Relaxed structures: SrNbO3

In SrNbO3, every Sr atom was replaced by Ca or Ba. Each began in the structure of SrNbO3, and the atoms and the lattice relaxed within its symmetry.

SrNbO3 (I4/mcm), relaxed in OFR2 (VASP):
{"group": "I4/mcm", "cell": {"a": 5.662, "c": 8.084}, "sites": [["Nb", "4c", 0, 0, 0], ["O", "4a", 0, 0, 0.25], ["O", "8h", 0.2186, 0.2814, 0.5], ["Sr", "4b", 0, 0.5, 0.25]]}

SrNbO3 (I4/mcm), relaxed in HISS (our DFT code):
{"group": "I4/mcm", "cell": {"a": 5.652, "c": 8.045}, "sites": [["Nb", "4c", 0, 0, 0], ["O", "4a", 0, 0, 0.25], ["O", "8h", 0.2272, 0.2728, 0.5], ["Sr", "4b", 0, 0.5, 0.25]]}

SrNbO3 (I4/mcm), relaxed in HSE06 (our DFT code):
{"group": "I4/mcm", "cell": {"a": 5.672, "c": 8.062}, "sites": [["Nb", "4c", 0, 0, 0], ["O", "4a", 0, 0, 0.25], ["O", "8h", 0.2277, 0.2723, 0.5], ["Sr", "4b", 0, 0.5, 0.25]]}

CaNbO3 (I4/mcm), unstable to distortion according to a learned potential, relaxed in PBEsol (Quantum ESPRESSO):
{"group": "I4/mcm", "cell": {"a": 5.512, "c": 8.032}, "sites": [["Ca", "4b", 0, 0.5, 0.25], ["Nb", "4c", 0, 0, 0], ["O", "4a", 0, 0, 0.25], ["O", "8h", 0.1851, 0.3149, 0.5]]}

CaNbO3 (I4/mcm), unstable to distortion according to a learned potential, relaxed in OFR2 (VASP):
{"group": "I4/mcm", "cell": {"a": 5.513, "c": 8.044}, "sites": [["Ca", "4b", 0, 0.5, 0.25], ["Nb", "4c", 0, 0, 0], ["O", "4a", 0, 0, 0.25], ["O", "8h", 0.1847, 0.3153, 0.5]]}

CaNbO3 (I4/mcm), unstable to distortion according to a learned potential, relaxed in HISS (our DFT code):
{"group": "I4/mcm", "cell": {"a": 5.511, "c": 8.015}, "sites": [["Ca", "4b", 0, 0.5, 0.25], ["Nb", "4c", 0, 0, 0], ["O", "4a", 0, 0, 0.25], ["O", "8h", 0.1887, 0.3113, 0.5]]}

CaNbO3 (I4/mcm), unstable to distortion according to a learned potential, relaxed in HSE06 (our DFT code):
{"group": "I4/mcm", "cell": {"a": 5.527, "c": 8.032}, "sites": [["Ca", "4b", 0, 0.5, 0.25], ["Nb", "4c", 0, 0, 0], ["O", "4a", 0, 0, 0.25], ["O", "8h", 0.1887, 0.3113, 0.5]]}

BaNbO3 (Pm-3m), relaxed in OFR2 (VASP):
{"group": "Pm-3m", "cell": {"a": 4.079}, "sites": [["Ba", "1b", 0.5, 0.5, 0.5], ["Nb", "1a", 0, 0, 0], ["O", "3d", 0, 0, 0.5]]}
